Orthorhombic CuFeBr4 from first principles

This crystal was built from CuFeF4 (Cmmm; itself made from MnF2 by substitution) by replacing F by Br.

Method
The geometry is from PBEsol (Quantum ESPRESSO, 45 Ry cutoff) under symmetry constraints. Single-point runs followed with rSCAN (VASP).

Computing times, on virtual CPUs of a shared server
Method | k-points | One run
PBEsol (Quantum ESPRESSO) | 6×6×9 | 2.9 min on 8 CPUs
rSCAN (VASP) | 6×6×9 | not given
One run is the wall time to compute the 6-atom cell from scratch, at fixed geometry with those k-points, plus any analysis of its bands, orbitals and charges, which differs between methods.

A machine-learned potential finds that this structure, once disturbed, distorts and gains at least 32 meV per atom. The density of states is a broadened average over interpolated bands, and can be 20% or more from the value at the Fermi level itself. PBEsol often misses the gap of magnetic compounds like this one. The formation energy's elemental references include the Br2 molecule. The spins were started parallel, and another order may lie lower.

Structure
The crystal is orthorhombic, Cmmm (No. 65), with a = 8.437 Å, b = 9.394 Å, c = 3.637 Å. Its sites are Br 4i (0, 0.314, 0), 4h (0.194, 0, 1/2); Fe 2c (0, 1/2, 1/2); Cu 2a (0, 0, 0).

Properties
Property | PBEsol | rSCAN
Formation energy (eV/atom) | −0.501 | n/a
Spin moment per atom (μB) | 0.72 | 0.79
Volume per atom (Å³) | 24.02 | n/a
Density of states at E_F (states/eV per atom) | 0.74 | 0.50

It has no band gap in PBEsol, and the states at the Fermi level are mainly Fe d and Br p. Local-orbital PBE in the program SIESTA disagrees on the volume per atom, giving 26.47 Å³.